Relaxed structures: SrCaCu2P2

In SrCaCu2P2, a fraction x of the Ca atoms was replaced by Mg. Every composition used one cell of 12 atoms with 2 of these sites, and the atoms and the lattice relaxed.

SrMgCu2P2 (C2/m), relaxed in r2SCAN:
{"group": "C2/m", "cell": {"a": 6.956, "b": 4.015, "c": 7.598, "beta": 90.01}, "sites": [["Cu", "4i", 0.1667, 0.5, 0.3032], ["Mg", "2c", 0, 0, 0.5], ["P", "4i", 0.1666, 0.5, 0.7246], ["Sr", "2a", 0, 0, 0]]}
